Relaxed structures: MnSe

In MnSe, every Se atom was replaced by O, S or Te. Each began in the structure of MnSe, and the atoms and the lattice relaxed within its symmetry.

MnSe (Fm-3m), spin-polarized, not the ground state, relaxed in PBE (GPAW):
{"group": "Fm-3m", "cell": {"a": 5.367}, "sites": [["Mn", "4a", 0, 0, 0], ["Se", "4b", 0, 0, 0.5]]}

MnTe (Fm-3m), spin-polarized, not the ground state, relaxed in PBE (GPAW):
{"group": "Fm-3m", "cell": {"a": 5.713}, "sites": [["Mn", "4a", 0, 0, 0], ["Te", "4b", 0, 0, 0.5]]}

MnS (Fm-3m), held on the lattice of MnSe, spin-polarized, relaxed in PBEsol (VASP):
{"group": "Fm-3m", "cell": {"a": 5.234}, "sites": [["Mn", "4a", 0, 0, 0], ["S", "4b", 0, 0, 0.5]]}
